Crystal record: Hf2CoNi (P21/m)

The starting structure is a calculated one from the Alexandria database (agm005622827).

The geometry is from r2SCAN (VASP, 450 eV cutoff) under symmetry constraints. Values from PBEsol (VASP) and the machine-learned potential MACE-MPA-0 follow a separate relaxation.

Computing times, on virtual CPUs of a shared Intel Xeon server
Method | k-points | One run
r2SCAN (VASP) | 9×10×7 | not given
r2SCAN (GPAW) | 9×10×7 | 12 min on 8 CPUs
PBEsol (VASP) | 9×10×7 | not given
MACE-MPA-0 | n/a | under 1 s on 1 CPU
PBEsol+DMFT (w2dynamics) | 8×8×6 | not given
One run is the wall time to compute the 8-atom cell from scratch, at fixed geometry with those k-points, plus any analysis of its bands, orbitals and charges, which differs between methods. DMFT's k-points and times are for primitive cells, which can have fewer atoms, and one run covers its bands and all the iterations of its loop.

The properties listed below are for a state with no moment on Co or Ni. The density of states is a broadened average over interpolated bands, and can be 20% or more from the value at the Fermi level itself.

The crystal is monoclinic (P21/m). Its primitive cell in POSCAR format:
Hf2CoNi
1.0
5.0771 0 0.0317
0 4.0738 0
-2.0263 0 6.0373
Co Ni Hf
2 2 4
Direct
0.6726 0.75 0.2903
0.3274 0.25 0.7097
0.6684 0.75 0.7939
0.3316 0.25 0.2061
0.2177 0.75 0.4324
0.7823 0.25 0.5676
0.2209 0.75 0.9281
0.7791 0.25 0.0719

Method | Formation energy (eV/atom) | Volume per atom (Å³) | Bulk modulus (GPa) | Density of states within 0.4 eV of E_F (states/eV per atom)
r2SCAN | −0.415 | 15.64 | n/a | 0.71
PBEsol | −0.490 | 15.39 | n/a | 0.73
MACE-MPA-0 | −0.477 | 16.15 | 141 | n/a

It has no band gap in r2SCAN. Dynamical mean-field theory (PBEsol+DMFT in w2dynamics; U = 7.3 eV and J = 0.88 eV on Co d; U = 8.5 eV and J = 0.93 eV on Ni d) describes the paramagnet at 600 K. Such results depend on U and J. The paramagnet is a Fermi liquid. It has a mass enhancement of 1.1 and no large unscreened d moment.

At 0 K, MACE-MPA-0 finds it unstable, with imaginary vibration in a supercell of 64 atoms (down to 33i cm⁻¹).